Crystal record: Nd2FeAs2 (Ibam)

The starting structure is that of Rb2SnAs2 (Ibam), with Rb replaced by Nd, and Sn replaced by Fe.

VASP relaxed the atoms and the lattice in PBE, with PBE PAW potentials (Fe_pv, As, Nd_3), a 520 eV cutoff, Gaussian smearing of 0.1 eV and 6×6×6 k-points along the computed cell's own vectors. The spins are collinear and spin–orbit coupling is left out, so no moment has an orbital part. An atom's moment is the part within a sphere round it, so the atoms' moments needn't add up to the cell's. In a test, such moments on V to Ni lay typically 0.2 to 0.4 μB from measured ordered moments. In a test, a search of spin orders like the one below ended with antiparallel spins for three in four known antiferromagnets, and with parallel ones for seven in eight ferromagnets.

Computing times, on virtual CPUs of a shared Intel Xeon server
Method | k-points | Work | Runs | Total CPU time
PBE (VASP) | 6×6×6 | 1 cell of 10 atoms, relaxed | 7 | 7.6 h
A total includes any relaxation, mostly from another method's geometry, and further runs for band edges, spin states, other properties or references, whose cells and meshes can differ.

The 4f electrons of Nd are frozen in the core, as in Nd³⁺, so no computed moment includes theirs. By Hund's rules the free ion has 3.27 μB, from spin and orbit together, and a crystal's field can lower that. The PBE formation energy is against the pure elements, each relaxed by the same method, and has no fitted corrections. In a test on known compounds, such values lay typically 0.05 eV per atom from measured enthalpies, and over 0.18 in one case of ten. It doesn't show whether the crystal is stable against other compounds.

The crystal is orthorhombic (Ibam). Its 10-atom cell in extended XYZ format, in Å:
10
Lattice="-3.1157 6.225 3.0292 3.1157 -6.225 3.0292 3.1157 6.225 -3.0292" pbc="T T T"
Fe 3.116 0 1.515
Fe 0 6.225 1.515
As 1.723 -1.389 3.029
As 1.723 1.389 0
As 1.392 7.614 0
As 1.392 4.836 3.029
Nd -1.786 4.489 3.029
Nd 1.33 1.736 3.029
Nd 4.902 1.736 0
Nd 1.786 4.489 0

Spin moments in μB, without the 4f electrons of Nd, in the same order of atoms:
PBE: 2.16 2.16 0.03 0.03 0.03 0.03 −0.05 −0.05 −0.05 −0.05

Net spin moment of the 10-atom cell, without the 4f electrons of Nd: PBE gives 4.38 μB
Formation energy: PBE gives −0.944 eV/atom
Volume: PBE gives 23.50 Å³ per atom

In PBE the state given has parallel spins, and no gap or one of under 0.1 eV. Its spins started with sizes of 3 μB on Fe. The crystal was first relaxed from a start with parallel spins, and two other patterns of signs were then tried at that geometry. The first state is the one given. The nearest other had antiparallel spins that cancel, and lay within 1 meV per atom of Fe of it, above or below. So small a difference leaves the true order open. The relaxation kept the symmetry of the atoms and their starting spins. Any distortions of under 0.02 Å were then averaged out.